Relaxed structures: CaCO3

In CaCO3, a fraction x of the Ca atoms was replaced by Cd. Every composition used one cell of 10 atoms with 2 of these sites, and the atoms and the lattice relaxed.

CaCO3 (R-3c), relaxed in LDA (Quantum ESPRESSO):
{"group": "R-3c", "cell": {"a": 4.95, "c": 16.416}, "sites": [["C", "6a", 0, 0, 0.25], ["Ca", "6b", 0, 0, 0], ["O", "18e", 0, 0.2593, 0.75]]}

CaCO3 (R-3c), relaxed in vdW-DF-C09 (SIESTA):
{"group": "R-3c", "cell": {"a": 4.997, "c": 16.782}, "sites": [["C", "6a", 0, 0, 0.25], ["Ca", "6b", 0, 0, 0], ["O", "18e", 0, 0.2617, 0.25]]}

CaCdC2O6 (R-3), relaxed in PBEsol (VASP):
{"group": "R-3", "cell": {"a": 4.987, "c": 16.49}, "sites": [["C", "6c", 0, 0, 0.2527], ["Ca", "3b", 0, 0, 0.5], ["Cd", "3a", 0, 0, 0], ["O", "18f", 0.0001, 0.2596, 0.2519]]}

CaCdC2O6 (R-3), relaxed in LDA (Quantum ESPRESSO):
{"group": "R-3", "cell": {"a": 4.932, "c": 16.023}, "sites": [["C", "6c", 0, 0, 0.2526], ["Ca", "3b", 0, 0, 0.5], ["Cd", "3a", 0, 0, 0], ["O", "18f", 0.0009, 0.7403, 0.2519]]}

CaCdC2O6 (R-3), relaxed in vdW-DF-C09 (SIESTA):
{"group": "R-3", "cell": {"a": 4.999, "c": 16.278}, "sites": [["C", "6c", 0, 0, 0.2525], ["Ca", "3b", 0, 0, 0.5], ["Cd", "3a", 0, 0, 0], ["O", "18f", 0.0021, 0.2626, 0.2518]]}

CdCO3 (R-3c), relaxed in PBEsol (VASP):
{"group": "R-3c", "cell": {"a": 4.96, "c": 16.178}, "sites": [["C", "6a", 0, 0, 0.25], ["Cd", "6b", 0, 0, 0], ["O", "18e", 0, 0.261, 0.75]]}

CdCO3 (R-3c), relaxed in LDA (Quantum ESPRESSO):
{"group": "R-3c", "cell": {"a": 4.91, "c": 15.687}, "sites": [["C", "6a", 0, 0, 0.25], ["Cd", "6b", 0, 0, 0], ["O", "18e", 0, 0.2613, 0.75]]}
